Relaxed structures: In3PAsBi

In In3PAsBi, every In atom was replaced by Al or Ga. Each began in the structure of In3PAsBi, and the atoms and the lattice relaxed within its symmetry.

Ga3PAsBi (Imm2), held on the lattice of In3PAsBi, relaxed in PBEsol (VASP):
{"group": "Imm2", "cell": {"a": 4.409, "b": 4.41, "c": 18.617}, "sites": [["As", "2a", 0, 0, 0.6589], ["Bi", "2a", 0, 0, 0.335], ["Ga", "2b", 0, 0.5, 0.2384], ["Ga", "2b", 0, 0.5, 0.5799], ["Ga", "2b", 0, 0.5, 0.9317], ["P", "2a", 0, 0, 0.006]]}
